Relaxed structures: Nb3In

One point defect at a time was put into Nb3In: Nb vacancy (14-fold site); In vacancy; Nb-on-In antisite. The perfect cell has 32 atoms. Its lattice was held, and the atoms relaxed.

Nb3In (P4/mmm), relaxed in r2SCAN+D3(BJ):
{"group": "P4/mmm", "cell": {"a": 3.419, "c": 6.341}, "sites": [["In", "1b", 0, 0, 0.5], ["Nb", "1a", 0, 0, 0], ["Nb", "2h", 0.5, 0.5, 0.2303]]}

A neutral Nb vacancy (14-fold site) in Nb3In (P4/mmm), 32-atom cell, relaxed in r2SCAN:
{"group": "I4/mmm", "cell": {"a": 9.716, "c": 12.782}, "sites": [["In", "4d", 0, 0.5, 0.25], ["In", "4e", 0, 0, 0.2547], ["In", "8f", 0.25, 0.25, 0.25], ["Nb", "2b", 0, 0, 0.5], ["Nb", "4c", 0, 0.5, 0], ["Nb", "8h", 0.2454, 0.2454, 0.5], ["Nb", "16n", 0, 0.24, 0.1083], ["Nb", "16n", 0, 0.2531, 0.3848]]}

A neutral Nb vacancy (14-fold site) in Nb3In (P4/mmm), 32-atom cell, relaxed in PBEsol:
{"group": "I4/mmm", "cell": {"a": 9.628, "c": 12.668}, "sites": [["In", "4d", 0, 0.5, 0.25], ["In", "4e", 0, 0, 0.2542], ["In", "8f", 0.25, 0.25, 0.25], ["Nb", "2b", 0, 0, 0.5], ["Nb", "4c", 0, 0.5, 0], ["Nb", "8h", 0.2454, 0.2454, 0.5], ["Nb", "16n", 0, 0.2406, 0.1084], ["Nb", "16n", 0, 0.2528, 0.3846]]}

A neutral Nb vacancy (14-fold site) in Nb3In (P4/mmm), 32-atom cell, relaxed in r2SCAN+D3(BJ):
{"group": "I4/mmm", "cell": {"a": 9.67, "c": 12.683}, "sites": [["In", "4d", 0, 0.5, 0.25], ["In", "4e", 0, 0, 0.2548], ["In", "8f", 0.25, 0.25, 0.25], ["Nb", "2b", 0, 0, 0.5], ["Nb", "4c", 0, 0.5, 0], ["Nb", "8h", 0.2453, 0.2453, 0.5], ["Nb", "16n", 0, 0.2397, 0.1088], ["Nb", "16n", 0, 0.2532, 0.3841]]}

A neutral In vacancy in Nb3In (P4/mmm), 32-atom cell, relaxed in r2SCAN:
{"group": "I4/mmm", "cell": {"a": 9.716, "c": 12.782}, "sites": [["In", "2b", 0, 0, 0.5], ["In", "4c", 0, 0.5, 0], ["In", "8h", 0.2499, 0.2499, 0.5], ["Nb", "4d", 0, 0.5, 0.25], ["Nb", "4e", 0, 0, 0.2516], ["Nb", "8f", 0.25, 0.25, 0.25], ["Nb", "16n", 0, 0.2406, 0.1329], ["Nb", "16n", 0, 0.2494, 0.3635]]}

A neutral In vacancy in Nb3In (P4/mmm), 32-atom cell, relaxed in PBEsol:
{"group": "I4/mmm", "cell": {"a": 9.628, "c": 12.668}, "sites": [["In", "2b", 0, 0, 0.5], ["In", "4c", 0, 0.5, 0], ["In", "8h", 0.2494, 0.2494, 0.5], ["Nb", "4d", 0, 0.5, 0.25], ["Nb", "4e", 0, 0, 0.2509], ["Nb", "8f", 0.25, 0.25, 0.25], ["Nb", "16n", 0, 0.241, 0.1322], ["Nb", "16n", 0, 0.2493, 0.3634]]}

A neutral In vacancy in Nb3In (P4/mmm), 32-atom cell, relaxed in r2SCAN+D3(BJ):
{"group": "I4/mmm", "cell": {"a": 9.67, "c": 12.683}, "sites": [["In", "2b", 0, 0, 0.5], ["In", "4c", 0, 0.5, 0], ["In", "8h", 0.2493, 0.2493, 0.5], ["Nb", "4d", 0, 0.5, 0.25], ["Nb", "4e", 0, 0, 0.251], ["Nb", "8f", 0.25, 0.25, 0.25], ["Nb", "16n", 0, 0.2402, 0.1317], ["Nb", "16n", 0, 0.2494, 0.3637]]}

A neutral Nb-on-In antisite in Nb3In (P4/mmm), 32-atom cell, relaxed in r2SCAN:
{"group": "I4/mmm", "cell": {"a": 9.716, "c": 12.782}, "sites": [["In", "2b", 0, 0, 0.5], ["In", "4c", 0, 0.5, 0], ["In", "8h", 0.245, 0.245, 0], ["Nb", "2a", 0, 0, 0], ["Nb", "4d", 0, 0.5, 0.25], ["Nb", "4e", 0, 0, 0.2567], ["Nb", "8f", 0.25, 0.25, 0.25], ["Nb", "16n", 0, 0.2453, 0.1358], ["Nb", "16n", 0, 0.2509, 0.3679]]}

A neutral Nb-on-In antisite in Nb3In (P4/mmm), 32-atom cell, relaxed in PBEsol:
{"group": "I4/mmm", "cell": {"a": 9.628, "c": 12.668}, "sites": [["In", "2b", 0, 0, 0.5], ["In", "4c", 0, 0.5, 0], ["In", "8h", 0.2453, 0.2453, 0], ["Nb", "2a", 0, 0, 0], ["Nb", "4d", 0, 0.5, 0.25], ["Nb", "4e", 0, 0, 0.2563], ["Nb", "8f", 0.25, 0.25, 0.25], ["Nb", "16n", 0, 0.2451, 0.1356], ["Nb", "16n", 0, 0.251, 0.368]]}

A neutral Nb-on-In antisite in Nb3In (P4/mmm), 32-atom cell, relaxed in r2SCAN+D3(BJ):
{"group": "I4/mmm", "cell": {"a": 9.67, "c": 12.683}, "sites": [["In", "2b", 0, 0, 0.5], ["In", "4c", 0, 0.5, 0], ["In", "8h", 0.2452, 0.2452, 0], ["Nb", "2a", 0, 0, 0], ["Nb", "4d", 0, 0.5, 0.25], ["Nb", "4e", 0, 0, 0.2567], ["Nb", "8f", 0.25, 0.25, 0.25], ["Nb", "16n", 0, 0.2454, 0.1354], ["Nb", "16n", 0, 0.2508, 0.3684]]}
